Relaxed structures: FeCuMn4O8

In FeCuMn4O8, every Fe atom was replaced by Ni or Zn. Each began in the structure of FeCuMn4O8, and the atoms and the lattice relaxed within its symmetry.

FeCuMn4O8 (F-43m), spin-polarized, unstable to distortion according to a learned potential, relaxed in PBEsol (VASP):
{"group": "F-43m", "cell": {"a": 8.158}, "sites": [["Cu", "4b", 0, 0, 0.5], ["Fe", "4c", 0.25, 0.25, 0.25], ["Mn", "16e", 0.1247, 0.1247, 0.8753], ["O", "16e", 0.1144, 0.1144, 0.1144], ["O", "16e", 0.1382, 0.1382, 0.6382]]}

CuNiMn4O8 (F-43m), spin-polarized, unstable to distortion according to a learned potential, relaxed in PBEsol (VASP):
{"group": "F-43m", "cell": {"a": 8.14}, "sites": [["Cu", "4b", 0, 0, 0.5], ["Mn", "16e", 0.1243, 0.1243, 0.1243], ["Ni", "4d", 0.25, 0.25, 0.75], ["O", "16e", 0.1139, 0.1139, 0.8861], ["O", "16e", 0.1382, 0.1382, 0.3618]]}
